Orthorhombic HgAs2 from first principles

HgAs2 was built from HgN2 (C2/m) by replacing N by As.

Structure relaxed by r2SCAN in our DFT code. Also run on that structure: RPA@r2SCAN (VASP). Relaxed separately: PBEsol (our DFT code) and r2SCAN+rVV10+SOC (our DFT code).

Computing times, on virtual CPUs of a shared AMD EPYC server
Method | k-points | One run
r2SCAN (our DFT code) | 9×9×4 | 34 s on 1 CPU
PBEsol (our DFT code) | 9×9×4 | 19 s on 1 CPU
LMBJ (VASP) | 9×9×4 | not given
LAK (VASP) | 9×9×4 | not given
r2SCAN+rVV10+SOC (our DFT code) | 9×9×4 | 62 s on 1 CPU
HSE06 (VASP) | 5×5×2 | not given
sX-LDA (VASP) | 5×5×2 | not given
RPA@r2SCAN (VASP) | n/a | not given
One run is the wall time to compute the 3-atom cell from scratch, at fixed geometry with those k-points, plus any analysis of its bands, orbitals and charges, which differs between methods. The RPA's time for a cell covers about twenty starts of its program, on the primitive cell and several k-meshes, which count as one run.

A machine-learned potential finds that this structure, once disturbed, distorts and gains at least 239 meV per atom. The RPA's numerical error is about 5 meV per atom in a crystal with a clear gap and 15 in one without, or at times three times that, so it doesn't resolve smaller differences.

data_HgAs2
_symmetry_space_group_name_H-M 'Fmmm'
_symmetry_Int_Tables_number 69
_cell_length_a 3.468
_cell_length_b 5.561
_cell_length_c 15.962
_cell_angle_alpha 90
_cell_angle_beta 90
_cell_angle_gamma 90
loop_
_atom_site_label
_atom_site_fract_x
_atom_site_fract_y
_atom_site_fract_z
As1 0 0 0.3036
Hg1 0 0 0

Formation energy (eV/atom): r2SCAN gives 0.307, PBEsol gives 0.263, r2SCAN+rVV10+SOC gives 0.326, RPA@r2SCAN gives 0.300
Volume per atom (Å³): r2SCAN gives 25.65, PBEsol gives 21.86, r2SCAN+rVV10+SOC gives 23.99
Highest TO phonon at Γ (cm⁻¹): PBEsol gives 230

It has no band gap in r2SCAN. LAK in the program VASP disagrees on the volume per atom, giving 30.62 Å³. Local-orbital LDA in the program SIESTA has no result, as its relaxation didn't settle in 14 steps.

At 0 K, PBEsol finds almost no stiffness against one strain. In r2SCAN it is unstable against its elements.